Relaxed structures: PtCu4

One point defect at a time was put into PtCu4: Pt-on-Cu antisite (next to 8 Cu and 4 Pt); Pt vacancy. The perfect cell has 35 atoms. Its lattice was held, and the atoms relaxed.

A neutral Pt-on-Cu antisite (next to 8 Cu and 4 Pt) in PtCu4 (Immm), 35-atom cell, relaxed in PBEsol:
35
Lattice="7.042 2.664 0 -1.7605 3.996 -6.49 -1.7605 3.996 6.49" pbc="T T T"
Cu -1.76 3.996 -5.128
Cu 0.006 5.316 -3.863
Cu 3.515 5.34 -3.863
Cu -1.76 3.996 -2.631
Cu 1.764 3.998 -2.613
Cu 5.249 4.032 -2.641
Cu -1.728 6.624 -2.641
Cu 1.757 6.658 -2.613
Cu 0.01 2.657 -1.361
Cu 3.518 2.68 -1.401
Cu 0.007 5.307 -1.383
Cu 3.514 5.349 -1.383
Cu 0.003 7.976 -1.401
Cu 3.511 7.999 -1.361
Pt 1.832 1.335 0.028
Pt -1.76 3.996 -0.006
Pt 1.774 3.996 0.001
Pt 5.226 4.01 0.03
Pt -1.705 6.646 0.03
Pt 1.747 6.66 0.001
Pt 1.689 9.321 0.028
Cu 0.007 2.649 1.361
Cu 3.513 2.683 1.418
Cu 0.014 5.31 1.38
Cu 3.507 5.346 1.38
Cu 0.008 7.973 1.418
Cu 3.514 8.007 1.361
Cu -1.76 3.996 2.578
Cu 1.756 3.985 2.616
Cu 5.283 3.997 2.633
Cu -1.762 6.659 2.633
Cu 1.765 6.671 2.616
Cu 3.482 5.302 3.85
Cu 0.039 5.354 3.85
Pt -1.76 3.996 5.079

A neutral Pt vacancy in PtCu4 (Immm), 35-atom cell, relaxed in PBEsol:
{"group": "C2/m", "cell": {"a": 8.733, "b": 12.98, "c": 7.529, "beta": 93.05}, "sites": [["Cu", "4h", 0, 0.106, 0.5], ["Cu", "4h", 0, 0.3002, 0.5], ["Cu", "8j", 0.0688, 0.3964, 0.7796], ["Cu", "8j", 0.0717, 0.203, 0.785], ["Cu", "8j", 0.1425, 0.2984, 0.0716], ["Cu", "8j", 0.1431, 0.1061, 0.0727], ["Cu", "8j", 0.209, 0.396, 0.3586], ["Cu", "8j", 0.2156, 0.2019, 0.3585], ["Pt", "4i", 0.0708, 0, 0.7837], ["Pt", "4i", 0.143, 0.5, 0.0715], ["Pt", "4i", 0.2212, 0, 0.3616]]}
